Relaxed structures: B6N5As

In B6N5As at 4.5 GPa, every B atom was replaced by Al or Ga. Each began in the structure of B6N5As, and the atoms and the lattice relaxed at 4.5 GPa within its symmetry.

Al6N5As (R32), at 4.5 GPa, relaxed in rev-vdW-DF2 (VASP):
{"group": "R32", "cell": {"a": 5.643, "c": 16.718}, "sites": [["Al", "3a", 0, 0, 0], ["Al", "6c", 0, 0, 0.3476], ["Al", "9e", 0, 0.4096, 0.5], ["As", "3b", 0, 0, 0.5], ["N", "6c", 0, 0, 0.1382], ["N", "9d", 0, 0.6614, 0]]}

Ga6N5As (R32), at 4.5 GPa, relaxed in rev-vdW-DF2 (VASP):
{"group": "R32", "cell": {"a": 5.763, "c": 17.365}, "sites": [["As", "3b", 0, 0, 0.5], ["Ga", "3a", 0, 0, 0], ["Ga", "6c", 0, 0, 0.3455], ["Ga", "9e", 0, 0.3977, 0.5], ["N", "6c", 0, 0, 0.1407], ["N", "9d", 0, 0.6641, 0]]}
